Relaxed structures: ZrTaAl

In ZrTaAl, every Al atom was replaced by Si, Zn or Ga. Each began in the structure of ZrTaAl, and the atoms and the lattice relaxed within its symmetry.

ZrTaAl (Imma), relaxed in PBEsol (our DFT code):
{"group": "Imma", "cell": {"a": 5.279, "b": 5.421, "c": 7.866}, "sites": [["Al", "4a", 0, 0, 0], ["Ta", "4c", 0.25, 0.25, 0.25], ["Zr", "4e", 0, 0.25, 0.6177]]}

ZrTaAl (Imma), relaxed in LDA (VASP):
{"group": "Imma", "cell": {"a": 5.232, "b": 5.394, "c": 7.816}, "sites": [["Al", "4a", 0, 0, 0], ["Ta", "4c", 0.25, 0.25, 0.25], ["Zr", "4e", 0, 0.25, 0.6179]]}

ZrTaAl (Imma), relaxed in rMS-RPBEl (VASP):
{"group": "Imma", "cell": {"a": 5.314, "b": 5.46, "c": 7.929}, "sites": [["Al", "4a", 0, 0, 0], ["Ta", "4c", 0.25, 0.25, 0.25], ["Zr", "4e", 0, 0.25, 0.6176]]}

ZrTaAl (Imma), relaxed in r2SCAN+SOC (our DFT code):
{"group": "Imma", "cell": {"a": 5.334, "b": 5.445, "c": 7.922}, "sites": [["Al", "4a", 0, 0, 0], ["Ta", "4c", 0.25, 0.25, 0.25], ["Zr", "4e", 0, 0.25, 0.6168]]}

ZrTaAl (Imma), relaxed in HSE06 (our DFT code):
{"group": "Imma", "cell": {"a": 5.329, "b": 5.44, "c": 7.931}, "sites": [["Al", "4a", 0, 0, 0], ["Ta", "4c", 0.25, 0.25, 0.25], ["Zr", "4e", 0, 0.25, 0.6148]]}

ZrTaSi (Imma), unstable to distortion according to a learned potential, relaxed in PBEsol (our DFT code):
{"group": "Imma", "cell": {"a": 5.281, "b": 5.342, "c": 7.423}, "sites": [["Si", "4d", 0.25, 0.25, 0.75], ["Ta", "4b", 0, 0, 0.5], ["Zr", "4e", 0, 0.25, 0.1256]]}

ZrTaSi (Imma), unstable to distortion according to a learned potential, relaxed in LDA (VASP):
{"group": "Imma", "cell": {"a": 5.259, "b": 5.306, "c": 7.382}, "sites": [["Si", "4d", 0.25, 0.25, 0.75], ["Ta", "4b", 0, 0, 0.5], ["Zr", "4e", 0, 0.25, 0.1259]]}

ZrTaSi (Imma), unstable to distortion according to a learned potential, relaxed in r2SCAN+SOC (our DFT code):
{"group": "Imma", "cell": {"a": 5.305, "b": 5.381, "c": 7.487}, "sites": [["Si", "4d", 0.25, 0.25, 0.75], ["Ta", "4b", 0, 0, 0.5], ["Zr", "4e", 0, 0.25, 0.1261]]}

ZrTaSi (Imma), unstable to distortion according to a learned potential, relaxed in HSE06 (our DFT code):
{"group": "Imma", "cell": {"a": 5.295, "b": 5.386, "c": 7.481}, "sites": [["Si", "4d", 0.25, 0.25, 0.75], ["Ta", "4b", 0, 0, 0.5], ["Zr", "4e", 0, 0.25, 0.1257]]}

ZrTaZn (Imma), relaxed in PBEsol (our DFT code):
{"group": "Imma", "cell": {"a": 5.17, "b": 5.351, "c": 7.859}, "sites": [["Ta", "4c", 0.25, 0.25, 0.25], ["Zn", "4a", 0, 0, 0], ["Zr", "4e", 0, 0.25, 0.6165]]}

ZrTaZn (Imma), relaxed in LDA (VASP):
{"group": "Imma", "cell": {"a": 5.139, "b": 5.309, "c": 7.775}, "sites": [["Ta", "4c", 0.25, 0.25, 0.25], ["Zn", "4a", 0, 0, 0], ["Zr", "4e", 0, 0.25, 0.6169]]}

ZrTaZn (Imma), relaxed in r2SCAN+SOC (our DFT code):
{"group": "Imma", "cell": {"a": 5.175, "b": 5.408, "c": 7.99}, "sites": [["Ta", "4c", 0.25, 0.25, 0.25], ["Zn", "4a", 0, 0, 0], ["Zr", "4e", 0, 0.25, 0.6143]]}

ZrTaZn (Imma), relaxed in HSE06 (our DFT code):
{"group": "Imma", "cell": {"a": 5.151, "b": 5.419, "c": 8.101}, "sites": [["Ta", "4c", 0.25, 0.25, 0.25], ["Zn", "4a", 0, 0, 0], ["Zr", "4e", 0, 0.25, 0.612]]}

ZrTaGa (Imma), relaxed in PBEsol (our DFT code):
{"group": "Imma", "cell": {"a": 5.244, "b": 5.409, "c": 7.753}, "sites": [["Ga", "4a", 0, 0, 0], ["Ta", "4c", 0.25, 0.25, 0.25], ["Zr", "4e", 0, 0.25, 0.6148]]}

ZrTaGa (Imma), relaxed in LDA (VASP):
{"group": "Imma", "cell": {"a": 5.198, "b": 5.377, "c": 7.694}, "sites": [["Ga", "4a", 0, 0, 0], ["Ta", "4c", 0.25, 0.25, 0.25], ["Zr", "4e", 0, 0.25, 0.6148]]}

ZrTaGa (Imma), relaxed in rMS-RPBEl (VASP):
{"group": "Imma", "cell": {"a": 5.269, "b": 5.469, "c": 7.795}, "sites": [["Ga", "4a", 0, 0, 0], ["Ta", "4c", 0.25, 0.25, 0.25], ["Zr", "4e", 0, 0.25, 0.6145]]}

ZrTaGa (Imma), relaxed in r2SCAN+SOC (our DFT code):
{"group": "Imma", "cell": {"a": 5.29, "b": 5.442, "c": 7.82}, "sites": [["Ga", "4a", 0, 0, 0], ["Ta", "4c", 0.25, 0.25, 0.25], ["Zr", "4e", 0, 0.25, 0.6136]]}

ZrTaGa (Imma), relaxed in HSE06 (our DFT code):
{"group": "Imma", "cell": {"a": 5.282, "b": 5.44, "c": 7.852}, "sites": [["Ga", "4a", 0, 0, 0], ["Ta", "4c", 0.25, 0.25, 0.25], ["Zr", "4e", 0, 0.25, 0.6123]]}

ZrTaZn (Imma), held on the lattice of ZrTaAl, relaxed in r2SCAN (our DFT code):
{"group": "Imma", "cell": {"a": 5.323, "b": 5.451, "c": 7.934}, "sites": [["Ta", "4c", 0.25, 0.25, 0.25], ["Zn", "4a", 0, 0, 0], ["Zr", "4e", 0, 0.25, 0.6145]]}

ZrTaZn (Imma), held on the lattice of ZrTaAl, relaxed in PBEsol (our DFT code):
{"group": "Imma", "cell": {"a": 5.279, "b": 5.421, "c": 7.866}, "sites": [["Ta", "4c", 0.25, 0.25, 0.25], ["Zn", "4a", 0, 0, 0], ["Zr", "4e", 0, 0.25, 0.6154]]}

ZrTaZn (Imma), held on the lattice of ZrTaAl, relaxed in LDA (VASP):
{"group": "Imma", "cell": {"a": 5.232, "b": 5.395, "c": 7.815}, "sites": [["Ta", "4c", 0.25, 0.25, 0.25], ["Zn", "4a", 0, 0, 0], ["Zr", "4e", 0, 0.25, 0.6153]]}

ZrTaZn (Imma), held on the lattice of ZrTaAl, relaxed in r2SCAN+SOC (our DFT code):
{"group": "Imma", "cell": {"a": 5.335, "b": 5.446, "c": 7.92}, "sites": [["Ta", "4c", 0.25, 0.25, 0.25], ["Zn", "4a", 0, 0, 0], ["Zr", "4e", 0, 0.25, 0.6146]]}

ZrTaZn (Imma), held on the lattice of ZrTaAl, relaxed in HSE06 (our DFT code):
{"group": "Imma", "cell": {"a": 5.329, "b": 5.44, "c": 7.931}, "sites": [["Ta", "4c", 0.25, 0.25, 0.25], ["Zn", "4a", 0, 0, 0], ["Zr", "4e", 0, 0.25, 0.6135]]}
